Trigonal CaLaTi2O6 from first principles

The starting structure is a calculated one, made by putting other elements into a structure from the Materials Project or the Crystallography Open Database and relaxing it with the learned potential PET-OMat.

Structure relaxed by r2SCAN in our DFT code. Relaxed separately: PBEsol (our DFT code), the machine-learned potential SevenNet-l3i5 and MS-PBEl (VASP).

Computing times, on virtual CPUs of a shared AMD EPYC server
Method | k-points | One run
r2SCAN (our DFT code) | 7×7×7 | 62 s on 1 CPU
r2SCAN (VASP) | 7×7×7 | not given
PBEsol (our DFT code) | 7×7×7 | 32 s on 1 CPU
r2SCAN (our DFT code, second run) | 7×7×7 | 34 s on 1 CPU
MS-PBEl (VASP) | 7×7×7 | not given
HSE06 (our DFT code) | 7×7×7 | 49 s on 6 CPUs
HSE12s+SOC (our DFT code) | 7×7×7 | 3.7 min on 16 CPUs
SevenNet-l3i5 | n/a | under 1 s on 1 CPU
PBEsol+DMFT (w2dynamics) | 8×8×8 | not given
One run is the wall time to compute the 10-atom cell from scratch, at fixed geometry with those k-points, plus any analysis of its bands, orbitals and charges, which differs between methods. DMFT's k-points and times are for primitive cells, which can have fewer atoms, and one run covers its bands and all the iterations of its loop.

MS-PBEl is a meta-GGA “made simple”, meant for molecules on metals. The density of states is a broadened average over interpolated bands, and can be 20% or more from the value at the Fermi level itself.

data_CaLaTi2O6
_symmetry_space_group_name_H-M 'R32'
_symmetry_Int_Tables_number 155
_cell_length_a 5.518
_cell_length_b 5.518
_cell_length_c 13.368
_cell_angle_alpha 90
_cell_angle_beta 90
_cell_angle_gamma 120
loop_
_atom_site_label
_atom_site_fract_x
_atom_site_fract_y
_atom_site_fract_z
O1 0 0.4328 0
O2 0 0.5589 0.5
Ca1 0 0 0
Ti1 0 0 0.2505
La1 0 0 0.5

At 0 K, PBEsol finds it unstable, with imaginary vibration at the zone centre (down to 39i cm⁻¹).

Property | r2SCAN | PBEsol | SevenNet-l3i5 | MS-PBEl
Formation energy (eV/atom) | −3.504 | −3.310 | −3.211 | −3.196
Volume per atom (Å³) | 11.75 | 11.56 | 12.00 | 12.01
Density of states at E_F (states/eV per atom) | 0.30 | 0.29 | n/a | 0.31
Highest phonon at Γ (cm⁻¹) | n/a | 733 | 628 | n/a

It has no band gap in r2SCAN, and the states at the Fermi level are mainly Ti d. It has none in HSE06 or HSE12s+SOC either. Dynamical mean-field theory (PBEsol+DMFT in w2dynamics; U = 4.6 eV and J = 0.57 eV on Ti d; a static U of 8 eV on O p; no 4f states) describes the paramagnet at 600 K. Such results depend on U and J, and some true Mott insulators stay metals. The paramagnet is a Fermi liquid. It has a mass enhancement of 1.4 and no large unscreened d moment.